Relaxed structures: Nb3Sn

A uniaxial stress strained Nb3Sn along [001]. Positive strain is tensile. The atoms and the rest of the lattice relaxed, so that the only stress is the imposed one.

Nb3Sn (Pm-3n), relaxed in r2SCAN+SOC:
{"group": "Pm-3n", "cell": {"a": 5.303}, "sites": [["Nb", "6c", 0, 0.5, 0.25], ["Sn", "2a", 0, 0, 0]]}

Nb3Sn (Pm-3n), relaxed in HISS:
{"group": "Pm-3n", "cell": {"a": 5.281}, "sites": [["Nb", "6c", 0, 0.5, 0.25], ["Sn", "2a", 0, 0, 0]]}

Nb3Sn (Pm-3n), +0.8% uniaxial strain along [001], relaxed in r2SCAN:
{"group": "P4_2/mmc", "cell": {"a": 5.283, "c": 5.347}, "sites": [["Nb", "2e", 0, 0, 0.25], ["Nb", "4k", 0.2448, 0.5, 0.5], ["Sn", "2c", 0, 0.5, 0]]}

Nb3Sn (Pm-3n), +0.8% uniaxial strain along [001], relaxed in PBEsol:
{"group": "P4_2/mmc", "cell": {"a": 5.239, "c": 5.301}, "sites": [["Nb", "2e", 0, 0, 0.25], ["Nb", "4k", 0.2447, 0.5, 0.5], ["Sn", "2c", 0, 0.5, 0]]}

Nb3Sn (Pm-3n), +0.8% uniaxial strain along [001], relaxed in HISS:
{"group": "P4_2/mmc", "cell": {"a": 5.25, "c": 5.323}, "sites": [["Nb", "2e", 0, 0, 0.25], ["Nb", "4k", 0.2443, 0.5, 0.5], ["Sn", "2c", 0, 0.5, 0]]}

Nb3Sn (Pm-3n), +0.8% uniaxial strain along [001], relaxed in HSE06:
{"group": "P4_2/mmc", "cell": {"a": 5.252, "c": 5.328}, "sites": [["Nb", "2e", 0, 0, 0.25], ["Nb", "4k", 0.242, 0.5, 0.5], ["Sn", "2c", 0, 0.5, 0]]}

Nb3Sn (Pm-3n), +1.6% uniaxial strain along [001], relaxed in r2SCAN:
{"group": "P4_2/mmc", "cell": {"a": 5.269, "c": 5.389}, "sites": [["Nb", "2e", 0, 0, 0.25], ["Nb", "4k", 0.2427, 0.5, 0.5], ["Sn", "2c", 0, 0.5, 0]]}

Nb3Sn (Pm-3n), +1.6% uniaxial strain along [001], relaxed in PBEsol:
{"group": "P4_2/mmc", "cell": {"a": 5.227, "c": 5.343}, "sites": [["Nb", "2e", 0, 0, 0.25], ["Nb", "4k", 0.2428, 0.5, 0.5], ["Sn", "2c", 0, 0.5, 0]]}

Nb3Sn (Pm-3n), +1.6% uniaxial strain along [001], relaxed in HISS:
{"group": "P4_2/mmc", "cell": {"a": 5.237, "c": 5.365}, "sites": [["Nb", "2e", 0, 0, 0.25], ["Nb", "4k", 0.2426, 0.5, 0.5], ["Sn", "2c", 0, 0.5, 0]]}

Nb3Sn (Pm-3n), +1.6% uniaxial strain along [001], relaxed in HSE06:
{"group": "P4_2/mmc", "cell": {"a": 5.24, "c": 5.37}, "sites": [["Nb", "2e", 0, 0, 0.25], ["Nb", "4k", 0.2407, 0.5, 0.5], ["Sn", "2c", 0, 0.5, 0]]}

Nb3Sn (Pm-3n), +2.4% uniaxial strain along [001], relaxed in r2SCAN:
{"group": "P4_2/mmc", "cell": {"a": 5.258, "c": 5.431}, "sites": [["Nb", "2e", 0, 0, 0.25], ["Nb", "4k", 0.2414, 0.5, 0.5], ["Sn", "2c", 0, 0.5, 0]]}

Nb3Sn (Pm-3n), +2.4% uniaxial strain along [001], relaxed in PBEsol:
{"group": "P4_2/mmc", "cell": {"a": 5.216, "c": 5.385}, "sites": [["Nb", "2e", 0, 0, 0.25], ["Nb", "4k", 0.2416, 0.5, 0.5], ["Sn", "2c", 0, 0.5, 0]]}

Nb3Sn (Pm-3n), +2.4% uniaxial strain along [001], relaxed in r2SCAN+SOC:
{"group": "P4_2/mmc", "cell": {"a": 5.257, "c": 5.43}, "sites": [["Nb", "2e", 0, 0, 0.25], ["Nb", "4k", 0.2416, 0.5, 0.5], ["Sn", "2c", 0, 0.5, 0]]}

Nb3Sn (Pm-3n), +2.4% uniaxial strain along [001], relaxed in HISS:
{"group": "P4_2/mmc", "cell": {"a": 5.224, "c": 5.407}, "sites": [["Nb", "2e", 0, 0, 0.25], ["Nb", "4k", 0.241, 0.5, 0.5], ["Sn", "2c", 0, 0.5, 0]]}

Nb3Sn (Pm-3n), +2.4% uniaxial strain along [001], relaxed in HSE06:
{"group": "P4_2/mmc", "cell": {"a": 5.229, "c": 5.413}, "sites": [["Nb", "2e", 0, 0, 0.25], ["Nb", "4k", 0.2395, 0.5, 0.5], ["Sn", "2c", 0, 0.5, 0]]}

Nb3Sn (Pm-3n), +2.4% uniaxial strain along [001], other dimensions held, relaxed in r2SCAN:
{"group": "P4_2/mmc", "cell": {"a": 5.304, "c": 5.431}, "sites": [["Nb", "2e", 0, 0, 0.25], ["Nb", "4k", 0.2425, 0.5, 0.5], ["Sn", "2c", 0, 0.5, 0]]}

Nb3Sn (Pm-3n), +2.4% uniaxial strain along [001], other dimensions held, relaxed in PBEsol:
{"group": "P4_2/mmc", "cell": {"a": 5.259, "c": 5.385}, "sites": [["Nb", "2e", 0, 0, 0.25], ["Nb", "4k", 0.2424, 0.5, 0.5], ["Sn", "2c", 0, 0.5, 0]]}

Nb3Sn (Pm-3n), +2.4% uniaxial strain along [001], other dimensions held, relaxed in HISS:
{"group": "P4_2/mmc", "cell": {"a": 5.281, "c": 5.407}, "sites": [["Nb", "2e", 0, 0, 0.25], ["Nb", "4k", 0.2433, 0.5, 0.5], ["Sn", "2c", 0, 0.5, 0]]}

Nb3Sn (Pm-3n), +2.4% uniaxial strain along [001], other dimensions held, relaxed in HSE06:
{"group": "P4_2/mmc", "cell": {"a": 5.286, "c": 5.413}, "sites": [["Nb", "2e", 0, 0, 0.25], ["Nb", "4k", 0.241, 0.5, 0.5], ["Sn", "2c", 0, 0.5, 0]]}
